Relaxed structures: TiMoCN

One point defect at a time was put into TiMoCN: Ti vacancy (next to 6 N); Ti vacancy (next to 6 C); Ti-on-Mo antisite. The perfect cell has 32 atoms. Its lattice was held, and the atoms relaxed.

A neutral Ti vacancy (next to 6 N) in TiMoCN (P-3m1), 32-atom cell, relaxed in r2SCAN:
{"group": "P-3m1", "cell": {"a": 5.833, "c": 11.018}, "sites": [["C", "2d", "1/3", "2/3", 0.1281], ["C", "6i", 0.1656, 0.3313, 0.8689], ["Mo", "2c", 0, 0, 0.2605], ["Mo", "6i", 0.0025, 0.5012, 0.7483], ["N", "2d", "1/3", "2/3", 0.3797], ["N", "6i", 0.1738, 0.3477, 0.6247], ["Ti", "1a", 0, 0, 0], ["Ti", "3e", 0, 0.5, 0], ["Ti", "3f", 0, 0.5, 0.5]]}

A neutral Ti vacancy (next to 6 N) in TiMoCN (P-3m1), 32-atom cell, relaxed in PBEsol:
{"group": "P-3m1", "cell": {"a": 5.782, "c": 11.002}, "sites": [["C", "2d", "1/3", "2/3", 0.1284], ["C", "6i", 0.1656, 0.3311, 0.8687], ["Mo", "2c", 0, 0, 0.2606], ["Mo", "6i", 0.0019, 0.501, 0.7478], ["N", "2d", "1/3", "2/3", 0.3785], ["N", "6i", 0.1735, 0.347, 0.6249], ["Ti", "1a", 0, 0, 0], ["Ti", "3e", 0, 0.5, 0], ["Ti", "3f", 0, 0.5, 0.5]]}

A neutral Ti vacancy (next to 6 C) in TiMoCN (P-3m1), 32-atom cell, relaxed in r2SCAN:
{"group": "P-3m1", "cell": {"a": 5.833, "c": 11.018}, "sites": [["C", "2d", "1/3", "2/3", 0.1279], ["C", "6i", 0.1729, 0.3458, 0.8703], ["Mo", "2c", 0, 0, 0.2443], ["Mo", "6i", 0.0019, 0.501, 0.7502], ["N", "2d", "1/3", "2/3", 0.3809], ["N", "6i", 0.1662, 0.3324, 0.6237], ["Ti", "1b", 0, 0, 0.5], ["Ti", "3e", 0, 0.5, 0], ["Ti", "3f", 0, 0.5, 0.5]]}

A neutral Ti vacancy (next to 6 C) in TiMoCN (P-3m1), 32-atom cell, relaxed in PBEsol:
{"group": "P-3m1", "cell": {"a": 5.782, "c": 11.002}, "sites": [["C", "2d", "1/3", "2/3", 0.1277], ["C", "6i", 0.1729, 0.3459, 0.8705], ["Mo", "2c", 0, 0, 0.2449], ["Mo", "6i", 0.0013, 0.5007, 0.7499], ["N", "2d", "1/3", "2/3", 0.3793], ["N", "6i", 0.1661, 0.3322, 0.6251], ["Ti", "1b", 0, 0, 0.5], ["Ti", "3e", 0, 0.5, 0], ["Ti", "3f", 0, 0.5, 0.5]]}

A neutral Ti-on-Mo antisite in TiMoCN (P-3m1), 32-atom cell, relaxed in r2SCAN:
{"group": "P3m1", "cell": {"a": 5.833, "c": 11.018}, "sites": [["C", "1b", "1/3", "2/3", 0.1291], ["C", "1c", "2/3", "1/3", 0.8715], ["C", "3d", 0.1667, 0.3334, 0.8717], ["C", "3d", 0.336, 0.168, 0.1252], ["Mo", "1a", 0, 0, 0.7498], ["Mo", "3d", 0.0005, 0.5003, 0.7498], ["Mo", "3d", 0.5, 0.0001, 0.2494], ["N", "1b", "1/3", "2/3", 0.376], ["N", "1c", "2/3", "1/3", 0.6229], ["N", "3d", 0.1669, 0.3337, 0.624], ["N", "3d", 0.3333, 0.1666, 0.3795], ["Ti", "1a", 0, 0, 0.0031], ["Ti", "1a", 0, 0, 0.2501], ["Ti", "1a", 0, 0, 0.4972], ["Ti", "3d", 0.5004, 0.0008, 0.499], ["Ti", "3d", 0.5007, 0.0013, 0.0014]]}

A neutral Ti-on-Mo antisite in TiMoCN (P-3m1), 32-atom cell, relaxed in PBEsol:
{"group": "P3m1", "cell": {"a": 5.782, "c": 11.002}, "sites": [["C", "1b", "1/3", "2/3", 0.1295], ["C", "1c", "2/3", "1/3", 0.8715], ["C", "3d", 0.1666, 0.3332, 0.8716], ["C", "3d", 0.3366, 0.1683, 0.1257], ["Mo", "1a", 0, 0, 0.7493], ["Mo", "3d", 0.0004, 0.5002, 0.7494], ["Mo", "3d", 0.5003, 0.0005, 0.25], ["N", "1b", "1/3", "2/3", 0.3747], ["N", "1c", "2/3", "1/3", 0.6242], ["N", "3d", 0.1669, 0.3337, 0.625], ["N", "3d", 0.3336, 0.1668, 0.378], ["Ti", "1a", 0, 0, 0.003], ["Ti", "1a", 0, 0, 0.2507], ["Ti", "1a", 0, 0, 0.4971], ["Ti", "3d", 0.5004, 0.0008, 0.4991], ["Ti", "3d", 0.5006, 0.0012, 0.0013]]}
